Relaxed structures: CuP2

Films of CuP2 with (001) faces were cut to different thicknesses. Each has the bulk's composition, and bare surfaces. The in-plane lattice was held at the bulk's, and all atoms relaxed.

The (001) surface of CuP2 (P21/c), 3.5 Å film, relaxed in PBE (VASP):
6
Lattice="5.8118 0 0 0 4.8319 0 0 0 15.7744" pbc="T T F"
P 2.521 2.999 7.025
P 0.558 1.954 7.09
Cu 1.639 0.111 7.819
Cu 4.177 4.721 7.955
P 3.295 1.833 8.75
P 5.258 2.878 8.685

The (001) surface of CuP2 (P21/c), 7.0 Å film, relaxed in PBE (VASP):
12
Lattice="5.8118 0 0 0 4.8319 0 0 0 19.2594" pbc="T T F"
P 1.674 3.933 6.675
P 0.918 1.96 7.071
Cu 3.655 4.268 7.671
P 5.123 2.752 8.309
Cu 1.646 0.403 8.726
P 3.866 1.18 9.228
P 0.498 3.596 10.031
Cu 2.718 2.819 10.533
P 5.053 0.336 10.95
Cu 0.709 1.852 11.588
P 3.446 4.376 12.189
P 2.69 1.517 12.585

The (001) surface of CuP2 (P21/c), 10.5 Å film, relaxed in PBE (VASP):
18
Lattice="5.8118 0 0 0 4.8319 0 0 0 22.7445" pbc="T T F"
P 1.692 4.226 6.684
P 0.939 2.239 7.069
Cu 3.688 4.479 7.676
P 5.18 3.013 8.372
Cu 1.686 0.72 8.697
P 3.923 1.375 9.246
P 0.664 3.867 10.002
Cu 2.503 2.502 10.702
P 5.173 0.591 10.899
P 3.551 4.241 11.845
Cu 0.41 2.33 12.042
P 2.248 0.964 12.742
P 4.801 3.457 13.498
Cu 1.227 4.112 14.047
P 3.544 1.819 14.372
Cu 5.036 0.353 15.068
P 1.974 2.593 15.676
P 1.221 0.606 16.061

The (001) surface of CuP2 (P21/c), 13.9 Å film, relaxed in PBE (VASP):
24
Lattice="5.8118 0 0 0 4.8319 0 0 0 26.2295" pbc="T T F"
P 1.676 4.094 6.697
P 0.98 2.092 7.109
Cu 3.687 4.339 7.662
P 5.178 2.871 8.36
Cu 1.711 0.585 8.735
P 3.933 1.233 9.251
P 0.666 3.716 9.994
Cu 2.544 2.417 10.724
P 5.189 0.432 10.887
P 3.594 4.121 11.92
Cu 0.401 2.156 11.959
P 2.32 0.935 12.745
P 4.952 3.351 13.484
P 3.678 1.705 14.309
Cu 1.059 4.572 14.271
P 2.083 2.848 15.342
Cu 4.728 0.001 15.506
P 0.795 1.3 16.235
P 3.34 3.649 16.979
Cu 5.561 3.001 17.494
P 2.095 0.455 17.87
Cu 3.585 1.923 18.568
P 0.481 4.508 19.12
P 5.596 1.678 19.532
